Crystal record: TaMo3W4B4 (Amm2)

This crystal was modelled from W2B (I4/mcm) by making a 1 + 1 superlattice of W and Mo (001) planes, then replacing Mo by Ta, then replacing 75% of the Ta by Mo in an ordered pattern.

r2SCAN: meta-GGA DFT (our DFT code), gave the structure
HSE06: hybrid DFT (our DFT code), at the r2SCAN geometry
PBEsol: plane-wave DFT (our DFT code), relaxed for itself

Computing times, on virtual CPUs of a shared AMD EPYC server
Method | k-points | One run
r2SCAN (our DFT code) | 6×5×5 | 77 s on 1 CPU
r2SCAN (GPAW) | 6×5×5 | not given
PBEsol (our DFT code) | 6×5×5 | 35 s on 1 CPU
r2SCAN+SOC (our DFT code) | 6×5×5 | 2 min on 2 CPUs
HSE06 (our DFT code) | 6×5×5 | 2 min on 4 CPUs
HSE12s+SOC (our DFT code) | 6×5×5 | 5.5 min on 16 CPUs
One run is the wall time to compute the 12-atom cell from scratch, at fixed geometry with those k-points, plus any analysis of its bands, orbitals and charges, which differs between methods.

A machine-learned potential finds that this structure, once disturbed, distorts and gains at least 6 meV per atom. HSE06 tends to make a metal's bands too wide and its moments too large, so a GGA is often nearer to measurement. The density of states is a broadened average over interpolated bands, and can be 20% or more from the value at the Fermi level itself.

The crystal is orthorhombic (Amm2). Its primitive cell in POSCAR format:
TaMo3W4B4
1.0
0 0 4.7892
5.5705 0.0047 0
0.0047 5.5705 0
B Mo W Ta
4 3 4 1
Direct
0.268 0.9998 0.0019
0.732 0.5019 0.4998
0.268 0.5019 0.4998
0.732 0.9998 0.0019
0 0.8231 0.3231
0 0.6694 0.8281
0 0.3281 0.1694
0.5 0.3332 0.8332
0.5 0.6707 0.1707
0.5 0.1723 0.3317
0.5 0.8317 0.6723
0 0.1681 0.6681

Formation energy (eV/atom): r2SCAN gives −0.351, PBEsol gives −0.377
Volume per atom (Å³): r2SCAN gives 12.38, PBEsol gives 12.21
Density of states within 0.4 eV of E_F (states/eV per atom): r2SCAN gives 0.49, HSE06 gives 0.40, PBEsol gives 0.53

It has no band gap in r2SCAN, and the states at the Fermi level are mainly Mo d and W d. It has none in HSE06 or HSE12s+SOC either.

At 0 K, the machine-learned potential PET-OMat-S finds it unstable, with imaginary vibration at the zone centre (down to 105i cm⁻¹).